Relaxed structures: CeN

Films of CeN with (110) faces were cut to different thicknesses. Each has the bulk's composition, and bare surfaces. The in-plane lattice was held at the bulk's, and all atoms relaxed.

CeN (Fm-3m), relaxed in r2SCAN (VASP):
{"group": "Fm-3m", "cell": {"a": 5.037}, "sites": [["Ce", "4a", 0, 0, 0], ["N", "4b", 0, 0, 0.5]]}

CeN (Fm-3m), relaxed in optPBE-vdW (VASP):
{"group": "Fm-3m", "cell": {"a": 5.071}, "sites": [["Ce", "4a", 0, 0, 0], ["N", "4b", 0, 0, 0.5]]}

The (110) surface of CeN (Fm-3m), 3.5 Å film, relaxed in r2SCAN (VASP):
4
Lattice="3.5614 0 0 0 5.0365 0 0 0 14.7638" pbc="T T F"
Ce 1.781 2.518 6.454
N 1.781 0 7.026
N 0 2.518 7.738
Ce 0 0 8.31

The (110) surface of CeN (Fm-3m), 3.5 Å film, relaxed in PBEsol (VASP):
4
Lattice="3.5276 0 0 0 4.9887 0 0 0 14.7638" pbc="T T F"
Ce 1.764 2.494 6.471
N 1.764 0 7.001
N 0 2.494 7.763
Ce 0 0 8.293

The (110) surface of CeN (Fm-3m), 3.5 Å film, relaxed in optPBE-vdW (VASP):
4
Lattice="3.5857 0 0 0 5.0709 0 0 0 14.7638" pbc="T T F"
Ce 1.793 2.535 6.45
N 1.793 0 7.012
N 0 2.535 7.752
Ce 0 0 8.314

The (110) surface of CeN (Fm-3m), 5.3 Å film, relaxed in r2SCAN (VASP):
6
Lattice="3.5614 0 0 0 5.0365 0 0 0 16.5276" pbc="T T F"
Ce 1.781 2.518 6.523
N 1.781 0 6.747
Ce 0 0 8.264
N 0 2.518 8.264
N 1.781 0 9.781
Ce 1.781 2.518 10.005

The (110) surface of CeN (Fm-3m), 5.3 Å film, relaxed in PBEsol (VASP):
6
Lattice="3.5276 0 0 0 4.9887 0 0 0 16.5276" pbc="T T F"
Ce 1.764 2.494 6.558
N 1.764 0 6.749
Ce 0 0 8.264
N 0 2.494 8.264
N 1.764 0 9.779
Ce 1.764 2.494 9.969

The (110) surface of CeN (Fm-3m), 5.3 Å film, relaxed in optPBE-vdW (VASP):
6
Lattice="3.5857 0 0 0 5.0709 0 0 0 16.5276" pbc="T T F"
Ce 1.793 2.535 6.504
N 1.793 0 6.738
Ce 0 0 8.264
N 0 2.535 8.264
N 1.793 0 9.79
Ce 1.793 2.535 10.023

The (110) surface of CeN (Fm-3m), 7.1 Å film, relaxed in r2SCAN (VASP):
8
Lattice="3.5614 0 0 0 5.0365 0 0 0 18.2914" pbc="T T F"
Ce 1.781 2.518 6.487
N 1.781 0 6.82
N 0 2.518 7.964
Ce 0 0 8.211
Ce 1.781 2.518 10.08
N 1.781 0 10.327
N 0 2.518 11.471
Ce 0 0 11.804

The (110) surface of CeN (Fm-3m), 7.1 Å film, relaxed in PBEsol (VASP):
8
Lattice="3.5276 0 0 0 4.9887 0 0 0 18.2914" pbc="T T F"
Ce 1.764 2.494 6.524
N 1.764 0 6.823
N 0 2.494 7.995
Ce 0 0 8.238
Ce 1.764 2.494 10.053
N 1.764 0 10.296
N 0 2.494 11.468
Ce 0 0 11.767

The (110) surface of CeN (Fm-3m), 7.1 Å film, relaxed in optPBE-vdW (VASP):
8
Lattice="3.5857 0 0 0 5.0709 0 0 0 18.2914" pbc="T T F"
Ce 1.793 2.535 6.462
N 1.793 0 6.808
N 0 2.535 7.96
Ce 0 0 8.213
Ce 1.793 2.535 10.079
N 1.793 0 10.332
N 0 2.535 11.483
Ce 0 0 11.83

The (110) surface of CeN (Fm-3m), 8.8 Å film, relaxed in r2SCAN (VASP):
10
Lattice="3.5614 0 0 0 5.0365 0 0 0 20.0551" pbc="T T F"
Ce 1.781 2.518 6.503
N 1.781 0 6.778
N 0 2.518 8.032
Ce 0 0 8.235
N 1.781 0 10.028
Ce 1.781 2.518 10.028
Ce 0 0 11.82
N 0 2.518 12.023
N 1.781 0 13.277
Ce 1.781 2.518 13.552

The (110) surface of CeN (Fm-3m), 8.8 Å film, relaxed in PBEsol (VASP):
10
Lattice="3.5276 0 0 0 4.9887 0 0 0 20.0551" pbc="T T F"
Ce 1.764 2.494 6.55
N 1.764 0 6.795
N 0 2.494 8.077
Ce 0 0 8.254
N 1.764 0 10.028
Ce 1.764 2.494 10.028
Ce 0 0 11.801
N 0 2.494 11.978
N 1.764 0 13.26
Ce 1.764 2.494 13.505

The (110) surface of CeN (Fm-3m), 8.8 Å film, relaxed in optPBE-vdW (VASP):
10
Lattice="3.5857 0 0 0 5.0709 0 0 0 20.0551" pbc="T T F"
Ce 1.793 2.535 6.47
N 1.793 0 6.758
N 0 2.535 8.03
Ce 0 0 8.222
N 1.793 0 10.028
Ce 1.793 2.535 10.028
Ce 0 0 11.833
N 0 2.535 12.025
N 1.793 0 13.297
Ce 1.793 2.535 13.585
